Relaxed structures: Sc3PdNi2

Films of Sc3PdNi2 were cut with (110) or (101) faces. Each has the bulk's composition, and bare surfaces. Indices refer to the conventional cell of the ordered crystal (P4/mmm). On the cubic axes of the simpler crystal in which Ni and Pd aren't told apart, (110) is of the type {110} and (101) is of the type {310}. The in-plane lattice was held at the bulk's, and all atoms relaxed.

The (110) surface of Sc3PdNi2 (P4/mmm), 8.9 Å film, relaxed in r2SCAN:
24
Lattice="9.6684 0 0 0 4.5037 0 0 0 19.6997" pbc="T T F"
Sc 3.148 2.252 6.405
Sc 6.521 2.252 6.405
Sc 0 2.252 6.505
Pd 4.834 0 6.638
Ni 1.588 0 6.796
Ni 8.081 0 6.796
Ni 1.614 2.252 8.602
Ni 8.054 2.252 8.602
Sc 3.139 0 8.743
Sc 6.53 0 8.743
Pd 4.834 2.252 8.673
Sc 0 0 8.78
Sc 0 2.252 10.92
Pd 4.834 0 11.027
Sc 3.139 2.252 10.956
Sc 6.53 2.252 10.956
Ni 1.614 0 11.098
Ni 8.054 0 11.098
Ni 1.588 2.252 12.904
Ni 8.081 2.252 12.904
Pd 4.834 2.252 13.061
Sc 0 0 13.195
Sc 3.148 0 13.294
Sc 6.521 0 13.294

The (110) surface of Sc3PdNi2 (P4/mmm), 8.9 Å film, relaxed in PBEsol:
24
Lattice="9.5969 0 0 0 4.4665 0 0 0 19.6997" pbc="T T F"
Sc 3.132 2.233 6.425
Sc 6.465 2.233 6.425
Sc 0 2.233 6.52
Pd 4.798 0 6.671
Ni 1.576 0 6.815
Ni 8.021 0 6.815
Ni 1.604 2.233 8.583
Ni 7.993 2.233 8.583
Pd 4.798 2.233 8.679
Sc 0 0 8.79
Sc 3.112 0 8.759
Sc 6.485 0 8.759
Sc 0 2.233 10.909
Sc 3.112 2.233 10.941
Sc 6.485 2.233 10.941
Pd 4.798 0 11.02
Ni 1.604 0 11.117
Ni 7.993 0 11.117
Ni 1.576 2.233 12.884
Ni 8.021 2.233 12.884
Pd 4.798 2.233 13.029
Sc 0 0 13.18
Sc 3.132 0 13.275
Sc 6.465 0 13.275

The (110) surface of Sc3PdNi2 (P4/mmm), 8.9 Å film, relaxed in r2SCAN+rVV10:
24
Lattice="9.6365 0 0 0 4.4871 0 0 0 19.6997" pbc="T T F"
Sc 3.138 2.244 6.405
Sc 6.498 2.244 6.405
Sc 0 2.244 6.504
Pd 4.818 0 6.651
Ni 1.582 0 6.803
Ni 8.055 0 6.803
Ni 1.608 2.244 8.608
Ni 8.028 2.244 8.608
Sc 3.128 0 8.749
Sc 6.509 0 8.749
Pd 4.818 2.244 8.677
Sc 0 0 8.785
Sc 0 2.244 10.915
Pd 4.818 0 11.023
Sc 3.128 2.244 10.951
Sc 6.509 2.244 10.951
Ni 1.608 0 11.092
Ni 8.028 0 11.092
Ni 1.582 2.244 12.897
Ni 8.055 2.244 12.897
Pd 4.818 2.244 13.048
Sc 0 0 13.196
Sc 3.138 0 13.294
Sc 6.498 0 13.294

The (101) surface of Sc3PdNi2 (P4/mmm), 12.0 Å film, relaxed in r2SCAN:
24
Lattice="10.1794 0 0 0 3.1846 0 0 0 24.0228" pbc="T T F"
Sc 6.104 0 6.592
Ni 1.102 1.592 6.845
Sc 9.25 0 7.436
Pd 4.173 1.592 7.587
Ni 7.203 1.592 8.298
Sc 2.041 0 8.501
Ni 10.153 1.592 9.395
Sc 5.249 0 9.563
Sc 8.178 0 10.437
Pd 3.11 1.592 10.58
Sc 0.918 0 11.445
Ni 6.258 1.592 11.579
Ni 9.128 1.592 12.444
Sc 4.288 0 12.578
Pd 2.096 1.592 13.443
Sc 7.208 0 13.586
Sc 10.137 0 14.459
Ni 5.233 1.592 14.628
Sc 3.165 0 15.522
Ni 8.182 1.592 15.724
Pd 1.033 1.592 16.435
Sc 6.136 0 16.587
Ni 4.104 1.592 17.178
Sc 9.282 0 17.431

The (101) surface of Sc3PdNi2 (P4/mmm), 12.0 Å film, relaxed in PBEsol:
24
Lattice="10.1033 0 0 0 3.1583 0 0 0 24.0228" pbc="T T F"
Sc 6.054 0 6.625
Ni 1.075 1.579 6.886
Sc 9.17 0 7.475
Pd 4.138 1.579 7.626
Ni 7.129 1.579 8.345
Sc 2.02 0 8.527
Ni 10.07 1.579 9.426
Sc 5.206 0 9.582
Sc 8.115 0 10.454
Pd 3.085 1.579 10.59
Sc 0.913 0 11.451
Ni 6.208 1.579 11.58
Ni 9.063 1.579 12.443
Sc 4.255 0 12.572
Pd 2.083 1.579 13.433
Sc 7.155 0 13.569
Sc 10.065 0 14.441
Ni 5.201 1.579 14.596
Sc 3.147 0 15.496
Ni 8.141 1.579 15.678
Pd 1.03 1.579 16.397
Sc 6.101 0 16.548
Ni 4.093 1.579 17.137
Sc 9.217 0 17.398

The (101) surface of Sc3PdNi2 (P4/mmm), 12.0 Å film, relaxed in r2SCAN+rVV10:
24
Lattice="10.1454 0 0 0 3.1729 0 0 0 24.0228" pbc="T T F"
Sc 6.077 0 6.597
Ni 1.112 1.586 6.859
Sc 9.218 0 7.438
Pd 4.15 1.586 7.601
Ni 7.177 1.586 8.312
Sc 2.032 0 8.519
Ni 10.114 1.586 9.401
Sc 5.233 0 9.57
Sc 8.149 0 10.439
Pd 3.103 1.586 10.588
Sc 0.913 0 11.447
Ni 6.238 1.586 11.581
Ni 9.097 1.586 12.442
Sc 4.276 0 12.576
Pd 2.086 1.586 13.435
Sc 7.185 0 13.584
Sc 10.101 0 14.453
Ni 5.22 1.586 14.622
Sc 3.157 0 15.503
Ni 8.157 1.586 15.71
Pd 1.039 1.586 16.422
Sc 6.116 0 16.585
Ni 4.077 1.586 17.164
Sc 9.257 0 17.425
